Relaxed structures: B4PAs2Sb

One point defect at a time was put into B4PAs2Sb: B vacancy (next to 2 As and 2 P); P interstitial. The perfect cell has 64 atoms. Its lattice was held, and the atoms relaxed.

B4PAs2Sb (Pmm2), relaxed in r2SCAN+D3(BJ)-ATM:
{"group": "Pmm2", "cell": {"a": 3.404, "b": 3.406, "c": 9.686}, "sites": [["As", "1a", 0, 0, 0.5095], ["As", "1d", 0.5, 0.5, 0.7545], ["B", "1b", 0, 0.5, 0.1005], ["B", "1b", 0, 0.5, 0.6322], ["B", "1c", 0.5, 0, 0.3889], ["B", "1c", 0.5, 0, 0.8782], ["P", "1a", 0, 0, 0.9907], ["Sb", "1d", 0.5, 0.5, 0.2456]]}

A neutral B vacancy (next to 2 As and 2 P) in B4PAs2Sb (Pmm2), 64-atom cell, relaxed in r2SCAN:
{"group": "Fmm2", "cell": {"a": 13.66, "b": 13.67, "c": 19.432}, "sites": [["As", "8c", 0, 0.1244, 0.2478], ["As", "8c", 0, 0.1246, 0.7452], ["As", "8d", 0.1244, 0, 0.8695], ["As", "8d", 0.125, 0, 0.3706], ["As", "16e", 0.1246, 0.2498, 0.37], ["As", "16e", 0.2496, 0.1249, 0.2479], ["B", "4a", 0, 0, 0.1857], ["B", "4a", 0, 0, 0.4309], ["B", "4a", 0, 0, 0.9303], ["B", "8b", 0.25, 0.25, 0.1864], ["B", "8b", 0.25, 0.25, 0.4298], ["B", "8c", 0, 0.2491, 0.4306], ["B", "8c", 0, 0.25, 0.1866], ["B", "8d", 0.2457, 0, 0.1854], ["B", "8d", 0.2497, 0, 0.9306], ["B", "16e", 0.1237, 0.1247, 0.8076], ["B", "16e", 0.1248, 0.125, 0.3088], ["B", "16e", 0.1248, 0.1253, 0.0751], ["B", "16e", 0.1259, 0.124, 0.5763], ["P", "8d", 0.1225, 0, 0.1295], ["P", "8d", 0.1354, 0, 0.6299], ["P", "16e", 0.1252, 0.25, 0.6302], ["Sb", "8c", 0, 0.124, 0.5037], ["Sb", "8c", 0, 0.1255, 0.002], ["Sb", "16e", 0.2494, 0.1253, 0.002]]}

A neutral B vacancy (next to 2 As and 2 P) in B4PAs2Sb (Pmm2), 64-atom cell, relaxed in PBEsol:
{"group": "Fmm2", "cell": {"a": 13.604, "b": 13.615, "c": 19.352}, "sites": [["As", "8c", 0, 0.1227, 0.7443], ["As", "8c", 0, 0.1246, 0.2477], ["As", "8d", 0.1245, 0, 0.8695], ["As", "8d", 0.1249, 0, 0.3705], ["As", "16e", 0.1245, 0.25, 0.8698], ["As", "16e", 0.2496, 0.1248, 0.2478], ["B", "4a", 0, 0, 0.1856], ["B", "4a", 0, 0, 0.4309], ["B", "4a", 0, 0, 0.9303], ["B", "8b", 0.25, 0.25, 0.1863], ["B", "8b", 0.25, 0.25, 0.4296], ["B", "8c", 0, 0.2492, 0.4305], ["B", "8c", 0, 0.2497, 0.6864], ["B", "8d", 0.2457, 0, 0.1855], ["B", "8d", 0.2497, 0, 0.9306], ["B", "16e", 0.1236, 0.1245, 0.8074], ["B", "16e", 0.1247, 0.1251, 0.3087], ["B", "16e", 0.1249, 0.1253, 0.0755], ["B", "16e", 0.1257, 0.1239, 0.5768], ["P", "8d", 0.1226, 0, 0.1295], ["P", "8d", 0.1345, 0, 0.6306], ["P", "16e", 0.1251, 0.25, 0.6303], ["Sb", "8c", 0, 0.1241, 0.5038], ["Sb", "8c", 0, 0.1254, 0.0021], ["Sb", "16e", 0.2496, 0.1253, 0.0022]]}

A neutral B vacancy (next to 2 As and 2 P) in B4PAs2Sb (Pmm2), 64-atom cell, relaxed in r2SCAN+D3(BJ)-ATM:
{"group": "Fmm2", "cell": {"a": 13.615, "b": 13.626, "c": 19.372}, "sites": [["As", "8c", 0, 0.1241, 0.7449], ["As", "8c", 0, 0.1244, 0.2478], ["As", "8d", 0.1245, 0, 0.8695], ["As", "8d", 0.1249, 0, 0.3706], ["As", "16e", 0.1245, 0.2498, 0.3699], ["As", "16e", 0.2496, 0.1249, 0.2478], ["B", "4a", 0, 0, 0.1857], ["B", "4a", 0, 0, 0.4309], ["B", "4a", 0, 0, 0.9303], ["B", "8b", 0.25, 0.25, 0.1864], ["B", "8b", 0.25, 0.25, 0.4297], ["B", "8c", 0, 0.2491, 0.4306], ["B", "8c", 0, 0.2499, 0.6866], ["B", "8d", 0.2457, 0, 0.1854], ["B", "8d", 0.2497, 0, 0.9306], ["B", "16e", 0.1237, 0.1246, 0.8075], ["B", "16e", 0.1248, 0.1251, 0.3088], ["B", "16e", 0.1248, 0.1253, 0.0752], ["B", "16e", 0.1258, 0.124, 0.5765], ["P", "8d", 0.1226, 0, 0.1295], ["P", "8d", 0.1349, 0, 0.6303], ["P", "16e", 0.1252, 0.25, 0.1302], ["Sb", "8c", 0, 0.124, 0.5038], ["Sb", "8c", 0, 0.1254, 0.002], ["Sb", "16e", 0.2495, 0.1253, 0.0021]]}

A neutral P interstitial in B4PAs2Sb (Pmm2), 64-atom cell, spin-polarized, relaxed in r2SCAN:
65
Lattice="-6.83 6.8351 0 -6.83 -6.8351 0 6.83 0 9.7159" pbc="T T T"
P -6.016 -3.983 0.172
P -7.647 -2.853 0.176
B -3.429 -1.722 0.939
B -3.401 1.722 0.939
B -6.658 -5.537 1.036
B -10.302 -1.689 0.985
B -7.002 -1.298 1.036
B -10.188 1.689 0.985
B -6.808 1.798 0.961
B -6.852 5.037 0.961
Sb -5.201 -1.749 2.286
Sb -1.628 1.75 2.286
Sb -1.733 -1.7 2.365
Sb -8.494 1.722 2.403
Sb -5.097 1.7 2.365
Sb -5.166 5.113 2.403
Sb -5.016 -5.24 2.486
Sb -8.644 -1.595 2.487
B -5.149 -3.434 3.745
B -5.14 -0.029 3.723
B -1.69 0.03 3.723
B -1.681 3.434 3.745
B -1.711 -3.397 3.773
B -5.119 3.397 3.773
B 1.746 -0.073 3.88
B -8.576 0.073 3.881
As -3.424 -3.413 4.925
As 0 -3.418 4.949
As -3.415 0 4.86
As -3.406 3.413 4.925
As 0 3.418 4.935
As -6.826 0.013 4.959
As -0.004 -0.013 4.959
As 3.415 0 5.054
B -6.833 -1.705 6.126
B -3.442 -1.681 6.064
B -3.388 1.681 6.064
B 0.003 1.705 6.126
B -3.419 -5.1 6.182
B -0.013 -1.733 6.164
B -6.817 1.734 6.164
B -3.411 5.1 6.182
As -5.12 -1.728 7.285
As -1.773 -1.648 7.265
As -5.056 1.648 7.265
As -1.71 1.728 7.286
As 1.694 1.713 7.33
As -1.694 5.122 7.33
As -1.695 -5.079 7.382
As 1.695 -1.756 7.383
B 1.999 -3.54 8.471
B -1.999 -3.295 8.471
B -5.099 -0.054 8.494
B 1.697 0.006 8.537
B 5.133 -0.006 8.537
B -1.731 0.053 8.494
B -1.629 3.417 8.522
B 1.629 3.418 8.522
P -3.415 0 9.616
P 3.415 0 9.61
P -0.032 0.185 9.598
P -3.252 3.393 9.602
P 0 3.417 9.613
P 3.252 3.442 9.602
P 0.033 6.65 9.598

A neutral P interstitial in B4PAs2Sb (Pmm2), 64-atom cell, spin-polarized, relaxed in PBEsol:
{"group": "C2", "cell": {"a": 13.604, "b": 19.352, "c": 9.624, "beta": 134.98}, "sites": [["As", "2a", 0, 0.496, 0], ["As", "2a", 0, 0.9955, 0], ["As", "2b", 0, 0.0003, 0.5], ["As", "2b", 0, 0.4891, 0.5], ["As", "4c", 0, 0.8761, 0.7411], ["As", "4c", 0.0007, 0.3726, 0.2491], ["As", "4c", 0.2456, 0.8702, 0.2435], ["As", "4c", 0.2485, 0.9949, 0.4981], ["As", "4c", 0.2491, 0.3751, 0.2475], ["As", "4c", 0.2498, 0.4964, 0.0008], ["B", "4c", 0.1169, 0.2008, 0.2375], ["B", "4c", 0.1195, 0.3115, 0.0006], ["B", "4c", 0.1219, 0.5569, 0.997], ["B", "4c", 0.1224, 0.9329, 0.2467], ["B", "4c", 0.1233, 0.0559, 0.9961], ["B", "4c", 0.1245, 0.9379, 0.7456], ["B", "4c", 0.1251, 0.4347, 0.2506], ["B", "4c", 0.1256, 0.3106, 0.4994], ["B", "4c", 0.1268, 0.4315, 0.7544], ["B", "4c", 0.127, 0.8128, 0.5073], ["B", "4c", 0.1272, 0.2024, 0.7519], ["B", "4c", 0.1275, 0.6998, 0.7475], ["B", "4c", 0.1283, 0.5496, 0.513], ["B", "4c", 0.1295, 0.0586, 0.5061], ["B", "4c", 0.1371, 0.8148, 0.9831], ["B", "4c", 0.1403, 0.6965, 0.3091], ["P", "2a", 0, 0.2554, 0], ["P", "2b", 0, 0.2557, 0.5], ["P", "2b", 0, 0.7552, 0.5], ["P", "4c", 0.0243, 0.7389, 0.9226], ["P", "4c", 0.2395, 0.2564, 0.474], ["P", "4c", 0.24, 0.2562, 0.0033], ["Sb", "4c", 0.0007, 0.6212, 0.2688], ["Sb", "4c", 0.0009, 0.1286, 0.7473], ["Sb", "4c", 0.239, 0.6334, 0.241], ["Sb", "4c", 0.2455, 0.1266, 0.2475]]}

A neutral P interstitial in B4PAs2Sb (Pmm2), 64-atom cell, spin-polarized, relaxed in r2SCAN+D3(BJ)-ATM:
65
Lattice="-6.8076 6.8128 0 -6.8076 -6.8128 0 6.8076 0 9.6859" pbc="T T T"
P -5.994 -3.969 0.173
P -7.629 -2.848 0.183
B -3.418 -1.717 0.934
B -3.389 1.716 0.933
B -6.634 -5.52 1.033
B -10.268 -1.683 0.98
B -6.98 -1.294 1.034
B -10.154 1.683 0.98
B -6.784 1.792 0.957
B -6.83 5.02 0.957
Sb -5.185 -1.746 2.278
Sb -1.622 1.747 2.277
Sb -1.728 -1.693 2.357
Sb -8.465 1.717 2.395
Sb -5.079 1.694 2.357
Sb -5.149 5.096 2.395
Sb -4.998 -5.224 2.48
Sb -8.617 -1.587 2.482
B -5.131 -3.423 3.735
B -5.123 -0.03 3.712
B -1.684 0.032 3.711
B -1.677 3.424 3.735
B -1.705 -3.385 3.762
B -5.102 3.385 3.762
B 1.741 -0.074 3.87
B -8.549 0.075 3.872
As -3.404 0 4.844
As -3.412 -3.402 4.91
As 0 -3.406 4.933
As -6.803 0.013 4.944
As -0.005 -0.012 4.944
As -3.395 3.402 4.911
As 0 3.406 4.92
As 3.403 0 5.041
B -3.43 -1.675 6.045
B -3.377 1.675 6.045
B -6.81 -1.699 6.107
B -0.013 -1.727 6.145
B -6.794 1.728 6.146
B 0.003 1.7 6.107
B -3.408 -5.082 6.164
B -3.4 5.083 6.164
As -1.767 -1.643 7.242
As -5.04 1.643 7.242
As -5.103 -1.723 7.263
As -1.704 1.722 7.263
As 1.689 1.708 7.308
As -1.689 5.105 7.308
As -1.689 -5.063 7.36
As 1.688 -1.75 7.36
B 1.992 -3.526 8.442
B -1.991 -3.286 8.442
B -5.082 -0.053 8.468
B 1.691 0.006 8.51
B 5.117 -0.006 8.51
B -1.725 0.052 8.468
B -1.624 3.405 8.495
B 1.623 3.407 8.495
P -3.403 0 9.586
P 3.404 0 9.58
P -0.032 0.184 9.566
P -3.241 3.382 9.572
P 0 3.406 9.582
P 3.241 3.43 9.571
P 0.033 6.627 9.566
